Relaxed structures: Ca6MoWO12

A uniaxial stress strained Ca6MoWO12 along [11-20]. Positive strain is tensile. Indices refer to the conventional cell of the ordered crystal (R-3). The atoms and the rest of the lattice relaxed, so that the only stress is the imposed one.

Ca6MoWO12 (R-3), relaxed in r2SCAN (VASP):
{"group": "R-3", "cell": {"a": 9.375, "c": 11.003}, "sites": [["Ca", "18f", 0.0421, 0.7717, 0.2056], ["Mo", "3b", 0, 0, 0.5], ["O", "18f", 0.0264, 0.8487, 0.896], ["O", "18f", 0.0266, 0.8419, 0.4041], ["W", "3a", 0, 0, 0]]}

Ca6MoWO12 (R-3), +1% uniaxial strain along [11-20], relaxed in r2SCAN (VASP):
{"group": "P-1", "cell": {"a": 6.521, "b": 6.555, "c": 6.566, "alpha": 92.38, "beta": 91.63, "gamma": 91.73}, "sites": [["Ca", "2i", 0.0658, 0.7531, 0.5655], ["Ca", "2i", 0.2467, 0.4335, 0.9342], ["Ca", "2i", 0.4335, 0.9342, 0.2473], ["Mo", "1h", 0.5, 0.5, 0.5], ["O", "2i", 0.0477, 0.7186, 0.9204], ["O", "2i", 0.0765, 0.9524, 0.2806], ["O", "2i", 0.2189, 0.4315, 0.562], ["O", "2i", 0.2825, 0.0781, 0.9544], ["O", "2i", 0.4307, 0.559, 0.2201], ["O", "2i", 0.4382, 0.7813, 0.568], ["W", "1a", 0, 0, 0]]}

Ca6MoWO12 (R-3), +1% uniaxial strain along [11-20], relaxed in PBEsol (VASP):
{"group": "P-1", "cell": {"a": 6.483, "b": 6.518, "c": 6.529, "alpha": 92.34, "beta": 91.6, "gamma": 91.71}, "sites": [["Ca", "2i", 0.0659, 0.7529, 0.5661], ["Ca", "2i", 0.247, 0.4329, 0.9339], ["Ca", "2i", 0.4329, 0.9339, 0.2475], ["Mo", "1h", 0.5, 0.5, 0.5], ["O", "2i", 0.0479, 0.7172, 0.9202], ["O", "2i", 0.0768, 0.9522, 0.2821], ["O", "2i", 0.2176, 0.4317, 0.5622], ["O", "2i", 0.284, 0.0784, 0.9541], ["O", "2i", 0.4308, 0.5592, 0.2189], ["O", "2i", 0.4382, 0.7826, 0.5679], ["W", "1a", 0, 0, 0]]}

Ca6MoWO12 (R-3), +2% uniaxial strain along [11-20], relaxed in r2SCAN (VASP):
{"group": "P-1", "cell": {"a": 6.504, "b": 6.574, "c": 6.594, "alpha": 93.13, "beta": 91.65, "gamma": 91.87}, "sites": [["Ca", "2i", 0.0666, 0.7538, 0.5649], ["Ca", "2i", 0.2458, 0.4331, 0.933], ["Ca", "2i", 0.433, 0.933, 0.2468], ["Mo", "1h", 0.5, 0.5, 0.5], ["O", "2i", 0.0482, 0.719, 0.9186], ["O", "2i", 0.0756, 0.9522, 0.2795], ["O", "2i", 0.2184, 0.4323, 0.5619], ["O", "2i", 0.2833, 0.0787, 0.9559], ["O", "2i", 0.4306, 0.5561, 0.2208], ["O", "2i", 0.4389, 0.7819, 0.5669], ["W", "1a", 0, 0, 0]]}

Ca6MoWO12 (R-3), +2% uniaxial strain along [11-20], relaxed in PBEsol (VASP):
{"group": "P-1", "cell": {"a": 6.467, "b": 6.537, "c": 6.556, "alpha": 93.1, "beta": 91.63, "gamma": 91.84}, "sites": [["Ca", "2i", 0.0668, 0.7536, 0.5656], ["Ca", "2i", 0.2461, 0.4326, 0.9328], ["Ca", "2i", 0.4324, 0.9328, 0.2471], ["Mo", "1h", 0.5, 0.5, 0.5], ["O", "2i", 0.0483, 0.7175, 0.9184], ["O", "2i", 0.0759, 0.9521, 0.281], ["O", "2i", 0.2171, 0.4325, 0.5621], ["O", "2i", 0.2848, 0.0789, 0.9557], ["O", "2i", 0.4307, 0.5563, 0.2196], ["O", "2i", 0.4389, 0.7831, 0.5669], ["W", "1a", 0, 0, 0]]}

Ca6MoWO12 (R-3), +3% uniaxial strain along [11-20], relaxed in r2SCAN (VASP):
{"group": "P-1", "cell": {"a": 6.487, "b": 6.594, "c": 6.622, "alpha": 93.88, "beta": 91.67, "gamma": 92.0}, "sites": [["Ca", "2i", 0.0675, 0.7545, 0.5645], ["Ca", "2i", 0.2449, 0.4327, 0.9319], ["Ca", "2i", 0.4326, 0.932, 0.2464], ["Mo", "1h", 0.5, 0.5, 0.5], ["O", "2i", 0.0488, 0.7193, 0.9171], ["O", "2i", 0.0746, 0.9522, 0.2785], ["O", "2i", 0.218, 0.4331, 0.5619], ["O", "2i", 0.284, 0.0793, 0.9574], ["O", "2i", 0.4305, 0.5532, 0.2214], ["O", "2i", 0.4395, 0.7824, 0.5659], ["W", "1a", 0, 0, 0]]}

Ca6MoWO12 (R-3), +3% uniaxial strain along [11-20], relaxed in PBEsol (VASP):
{"group": "P-1", "cell": {"a": 6.449, "b": 6.557, "c": 6.584, "alpha": 93.84, "beta": 91.65, "gamma": 91.98}, "sites": [["Ca", "2i", 0.0677, 0.7542, 0.5652], ["Ca", "2i", 0.2453, 0.4322, 0.9316], ["Ca", "2i", 0.432, 0.9319, 0.2467], ["Mo", "1h", 0.5, 0.5, 0.5], ["O", "2i", 0.0489, 0.7178, 0.9169], ["O", "2i", 0.075, 0.9521, 0.2799], ["O", "2i", 0.2166, 0.4333, 0.5621], ["O", "2i", 0.2855, 0.0796, 0.9571], ["O", "2i", 0.4306, 0.5535, 0.2202], ["O", "2i", 0.4395, 0.7836, 0.5659], ["W", "1a", 0, 0, 0]]}

Ca6MoWO12 (R-3), +3% uniaxial strain along [11-20], other dimensions held, relaxed in r2SCAN (VASP):
{"group": "P-1", "cell": {"a": 6.538, "b": 6.64, "c": 6.64, "alpha": 93.29, "beta": 91.58, "gamma": 91.58}, "sites": [["Ca", "2i", 0.0659, 0.5644, 0.7535], ["Ca", "2i", 0.2458, 0.934, 0.4329], ["Ca", "2i", 0.4334, 0.2473, 0.9343], ["Mo", "1h", 0.5, 0.5, 0.5], ["O", "2i", 0.0488, 0.9191, 0.7206], ["O", "2i", 0.0755, 0.2783, 0.9532], ["O", "2i", 0.219, 0.561, 0.4344], ["O", "2i", 0.2821, 0.9559, 0.0781], ["O", "2i", 0.4323, 0.2215, 0.5547], ["O", "2i", 0.4392, 0.5652, 0.7809], ["W", "1a", 0, 0, 0]]}

Ca6MoWO12 (R-3), +3% uniaxial strain along [11-20], other dimensions held, relaxed in PBEsol (VASP):
{"group": "P-1", "cell": {"a": 6.501, "b": 6.602, "c": 6.602, "alpha": 93.27, "beta": 91.55, "gamma": 91.55}, "sites": [["Ca", "2i", 0.0662, 0.5651, 0.7533], ["Ca", "2i", 0.2461, 0.9337, 0.4324], ["Ca", "2i", 0.4328, 0.2475, 0.9343], ["Mo", "1h", 0.5, 0.5, 0.5], ["O", "2i", 0.0491, 0.9188, 0.7191], ["O", "2i", 0.0759, 0.2797, 0.953], ["O", "2i", 0.2177, 0.561, 0.4345], ["O", "2i", 0.2835, 0.9556, 0.0785], ["O", "2i", 0.4326, 0.2203, 0.5547], ["O", "2i", 0.439, 0.565, 0.7822], ["W", "1a", 0, 0, 0]]}
